Relaxed structures: PbSnSe2

In PbSnSe2, every Se atom was replaced by S or Te. Each began in the structure of PbSnSe2, and the atoms and the lattice relaxed within its symmetry.

PbSnSe2 (Amm2), unstable to distortion according to a learned potential, relaxed in r2SCAN+rVV10 (our DFT code):
{"group": "Amm2", "cell": {"a": 4.316, "b": 4.267, "c": 11.88}, "sites": [["Pb", "2b", 0.5, 0, 0.6208], ["Se", "2a", 0, 0, 0.1468], ["Se", "2b", 0.5, 0, 0.8618], ["Sn", "2a", 0, 0, 0.3705]]}

PbSnSe2 (Amm2), unstable to distortion according to a learned potential, relaxed in rVV10 (our DFT code):
{"group": "Amm2", "cell": {"a": 4.429, "b": 4.336, "c": 12.075}, "sites": [["Pb", "2b", 0.5, 0, 0.6235], ["Se", "2a", 0, 0, 0.1426], ["Se", "2b", 0.5, 0, 0.865], ["Sn", "2a", 0, 0, 0.369]]}

PbSnSe2 (Amm2), unstable to distortion according to a learned potential, relaxed in LDA (CP2K):
{"group": "Amm2", "cell": {"a": 4.243, "b": 4.204, "c": 11.577}, "sites": [["Pb", "2b", 0.5, 0, 0.6221], ["Se", "2a", 0, 0, 0.1422], ["Se", "2b", 0.5, 0, 0.8643], ["Sn", "2a", 0, 0, 0.3714]]}

PbSnS2 (Amm2), relaxed in LDA (CP2K):
{"group": "Amm2", "cell": {"a": 4.079, "b": 4.04, "c": 11.299}, "sites": [["Pb", "2b", 0.5, 0, 0.62], ["S", "2a", 0, 0, 0.1492], ["S", "2b", 0.5, 0, 0.8587], ["Sn", "2a", 0, 0, 0.3721]]}

PbSnTe2 (Amm2), relaxed in rVV10 (our DFT code):
{"group": "Amm2", "cell": {"a": 4.716, "b": 4.586, "c": 12.752}, "sites": [["Pb", "2b", 0.5, 0, 0.6283], ["Sn", "2a", 0, 0, 0.3663], ["Te", "2a", 0, 0, 0.1344], ["Te", "2b", 0.5, 0, 0.8709]]}

PbSnTe2 (Amm2), relaxed in LDA (CP2K):
{"group": "Amm2", "cell": {"a": 4.534, "b": 4.45, "c": 12.245}, "sites": [["Pb", "2b", 0.5, 0, 0.6273], ["Sn", "2a", 0, 0, 0.3684], ["Te", "2a", 0, 0, 0.1339], ["Te", "2b", 0.5, 0, 0.8703]]}

PbSnS2 (Amm2), held on the lattice of PbSnSe2, relaxed in r2SCAN+rVV10 (our DFT code):
{"group": "Amm2", "cell": {"a": 4.318, "b": 4.266, "c": 11.891}, "sites": [["Pb", "2b", 0.5, 0, 0.6284], ["S", "2a", 0, 0, 0.1523], ["S", "2b", 0.5, 0, 0.8547], ["Sn", "2a", 0, 0, 0.3646]]}

PbSnS2 (Amm2), held on the lattice of PbSnSe2, relaxed in rVV10 (our DFT code):
{"group": "Amm2", "cell": {"a": 4.43, "b": 4.333, "c": 12.083}, "sites": [["Pb", "2b", 0.5, 0, 0.6303], ["S", "2a", 0, 0, 0.1495], ["S", "2b", 0.5, 0, 0.8567], ["Sn", "2a", 0, 0, 0.3635]]}

PbSnS2 (Amm2), held on the lattice of PbSnSe2, relaxed in LDA (CP2K):
{"group": "Amm2", "cell": {"a": 4.247, "b": 4.2, "c": 11.597}, "sites": [["Pb", "2b", 0.5, 0, 0.6279], ["S", "2a", 0, 0, 0.149], ["S", "2b", 0.5, 0, 0.8565], ["Sn", "2a", 0, 0, 0.3665]]}
